Hexagonal Fe3Cu7Sn3 from first principles

The starting structure is that of Cu10Sn3 (P63), with the Cu on one of its sites replaced by Fe.

Method
VASP relaxed the atoms and the lattice in PBE, with PBE PAW potentials (Fe_pv, Cu, Sn_d), a 520 eV cutoff, Gaussian smearing of 0.1 eV and 4×4×3 k-points along the computed cell's own vectors. The spins are collinear and spin–orbit coupling is left out, so no moment has an orbital part. An atom's moment is the part within a sphere round it, so the atoms' moments needn't add up to the cell's. In a test, such moments on V to Ni lay typically 0.2 to 0.4 μB from measured ordered moments. In a test, a search of spin orders like the one below ended with antiparallel spins for three in four known antiferromagnets, and with parallel ones for seven in eight ferromagnets.

Computing times, on virtual CPUs of a shared Intel Xeon server
Method | k-points | Work | Runs | Total CPU time
PBE (VASP) | 4×4×3 | 1 cell of 26 atoms, relaxed | 10 | 8 h
A total includes any relaxation, mostly from another method's geometry, and further runs for band edges, spin states, other properties or references, whose cells and meshes can differ.

The PBE formation energy is against the pure elements, each relaxed by the same method, and has no fitted corrections. In a test on known compounds, such values lay typically 0.05 eV per atom from measured enthalpies, and over 0.18 in one case of ten.

Structure
The crystal is hexagonal (P63). Its 26-atom cell in POSCAR format:
Fe3Cu7Sn3
1.0
7.2921 0 0
-3.646 6.3151 0
0 0 8.1062
Fe Cu Sn
6 14 6
Direct
0.3291 0.3523 0.916
0.0232 0.6709 0.916
0.9768 0.3291 0.416
0.6709 0.6477 0.416
0.6477 0.9768 0.916
0.3523 0.0232 0.416
0.3333 0.6667 0.0613
0 0 0.9849
0.3333 0.6667 0.7467
0.6736 0.6468 0.0801
0.6667 0.3333 0.2467
0.6667 0.3333 0.5613
0.6667 0.3333 0.9277
0.3333 0.6667 0.4277
0.9733 0.3264 0.0801
0.3532 0.0267 0.0801
0.0267 0.6736 0.5801
0.6468 0.9733 0.5801
0.3264 0.3532 0.5801
0 0 0.4849
0.9749 0.2947 0.7478
0.7053 0.6802 0.7478
0.0251 0.7053 0.2478
0.2947 0.3198 0.2478
0.3198 0.0251 0.7478
0.6802 0.9749 0.2478

Spin moments in μB, in the same order of atoms:
PBE: 2.45 2.45 −2.45 −2.45 2.45 −2.45 0.02 0.05 0.00 0.00 0.00 −0.02 0.06 −0.06 0.00 0.00 0.00 0.00 0.00 −0.05 −0.02 −0.02 0.02 0.02 −0.02 0.02

Results
Property | Method and value
Net spin moment of the 26-atom cell | PBE gives 0.00 μB
Formation energy | PBE gives 0.130 eV/atom
Volume | PBE gives 14.36 Å³ per atom

In PBE the state given has antiparallel spins that cancel, and no gap or one of under 0.1 eV. Its spins started with sizes of 3 μB on Fe. The crystal was first relaxed from a start with parallel spins, and two other patterns of signs were then tried at that geometry. The lower lay 39 meV per atom of Fe below the first state, so it was relaxed in its turn and is the one given. The first had parallel spins, with a net moment of 14.64 μB for this cell. An order that wasn't tried may lie lower. The relaxation kept the symmetry of the atoms and their starting spins. Any distortions of under 0.02 Å were then averaged out.

As the formation energy is positive, the crystal is unstable against its elements in this method.